Relaxed structures: Sn4SSe3

A uniaxial stress strained Sn4SSe3 along [001]. Positive strain is tensile. Indices refer to the conventional cell of the ordered crystal (Pm). The atoms and the rest of the lattice relaxed, so that the only stress is the imposed one.

Sn4SSe3 (Pm), -1% uniaxial strain along [001], relaxed in rev-vdW-DF2 (VASP):
{"group": "Pm", "cell": {"a": 4.468, "b": 4.15, "c": 11.468, "beta": 90.06}, "sites": [["S", "1b", 0.9847, 0.5, 0.3535], ["Se", "1a", 0.0221, 0, 0.6411], ["Se", "1a", 0.4822, 0, 0.1449], ["Se", "1b", 0.5261, 0.5, 0.8542], ["Sn", "1a", 0.1075, 0, 0.8827], ["Sn", "1a", 0.3676, 0, 0.3834], ["Sn", "1b", 0.6045, 0.5, 0.6144], ["Sn", "1b", 0.9052, 0.5, 0.1258]]}

Sn4SSe3 (Pm), +1% uniaxial strain along [001], relaxed in rev-vdW-DF2 (VASP):
{"group": "Pm", "cell": {"a": 4.43, "b": 4.153, "c": 11.7, "beta": 90.06}, "sites": [["S", "1b", 0.9826, 0.5, 0.3518], ["Se", "1a", 0.0253, 0, 0.6425], ["Se", "1a", 0.4797, 0, 0.1467], ["Se", "1b", 0.5286, 0.5, 0.853], ["Sn", "1a", 0.1035, 0, 0.88], ["Sn", "1a", 0.3706, 0, 0.3811], ["Sn", "1b", 0.6008, 0.5, 0.617], ["Sn", "1b", 0.9088, 0.5, 0.1279]]}

Sn4SSe3 (Pm), +2% uniaxial strain along [001], relaxed in rev-vdW-DF2 (VASP):
{"group": "Pm", "cell": {"a": 4.415, "b": 4.154, "c": 11.816, "beta": 90.06}, "sites": [["S", "1b", 0.9819, 0.5, 0.3509], ["Se", "1a", 0.0267, 0, 0.6433], ["Se", "1a", 0.4787, 0, 0.1476], ["Se", "1b", 0.5295, 0.5, 0.8523], ["Sn", "1a", 0.1015, 0, 0.8787], ["Sn", "1a", 0.372, 0, 0.3799], ["Sn", "1b", 0.5992, 0.5, 0.6184], ["Sn", "1b", 0.9105, 0.5, 0.1288]]}

Sn4SSe3 (Pm), +2% uniaxial strain along [001], other dimensions held, relaxed in rev-vdW-DF2 (VASP):
{"group": "Pm", "cell": {"a": 4.448, "b": 4.151, "c": 11.816, "beta": 90.06}, "sites": [["S", "1b", 0.982, 0.5, 0.3509], ["Se", "1a", 0.0265, 0, 0.6433], ["Se", "1a", 0.4786, 0, 0.1477], ["Se", "1b", 0.5295, 0.5, 0.8523], ["Sn", "1a", 0.1053, 0, 0.8786], ["Sn", "1a", 0.3688, 0, 0.38], ["Sn", "1b", 0.6026, 0.5, 0.6184], ["Sn", "1b", 0.9067, 0.5, 0.1289]]}
